Monoclinic Zn2TeSe from first principles

Zn2TeSe was derived from Zn2SSe (Cm; itself made from ZnS by substitution) by replacing S by Te.

How was it computed?
The geometry is from PBEsol (our DFT code, 420 eV cutoff) under symmetry constraints. Single-point runs followed with PBE+U (VASP; U = 7.5 eV on Zn d). Values from the machine-learned potential PET-OMAD-S and r2SCAN (our DFT code) follow a separate relaxation.

Computing times, on virtual CPUs of a shared Intel Xeon (Granite Rapids) server
Method | k-points | One run
PBEsol (our DFT code) | 7×7×4 | 4 min on 1 CPU
PBE+U (VASP) | 7×7×4 | not given
r2SCAN (our DFT code) | 7×7×4 | 2.5 min on 2 CPUs
PET-OMAD-S | n/a | under 1 s on 1 CPU
One run is the wall time to compute the 8-atom cell from scratch, at fixed geometry with those k-points, plus any analysis of its bands, orbitals and charges, which differs between methods.

Spin-orbit coupling is left out of the properties listed below, though the crystal holds Te.

Where are the atoms?
Monoclinic, Cm (No. 8), with a = 13.708 Å, b = 4.144 Å, c = 7.160 Å, β = 100.2°
Te 2a (0.1886, 0, 0.067), 2a (0.4349, 0, 0.806)
Zn 2a (0.9949, 0, 0.014), 2a (0.5049, 0, 0.488), 2a (0.7584, 0, 0.266), 2a (0.2416, 0, 0.733)
Se 2a (0.6863, 0, 0.557), 2a (0.9404, 0, 0.320)

What does the calculation predict?
Property | PBEsol | PBE+U | PET-OMAD-S | r2SCAN
Band gap (eV) | 1.00 | 1.43 | n/a | 1.57
Formation energy (eV/atom) | −0.519 | n/a | −0.522 | −0.687
Volume per atom (Å³) | 25.02 | n/a | 25.08 | 25.54
Bulk modulus (GPa) | 57 | n/a | 55 | n/a
Harmonic-mean electron mass (m_e) | 0.086 | 0.114 | n/a | 0.119
Harmonic-mean hole mass (m_e) | 0.19 | 0.25 | n/a | 0.25
Shear modulus (GPa) | 26 | n/a | 25 | n/a

In PBEsol the gap is direct; the valence edge is mainly Te p and Se p.

What is known of its stability?
At 0 K, PBEsol finds no imaginary vibration at the zone centre.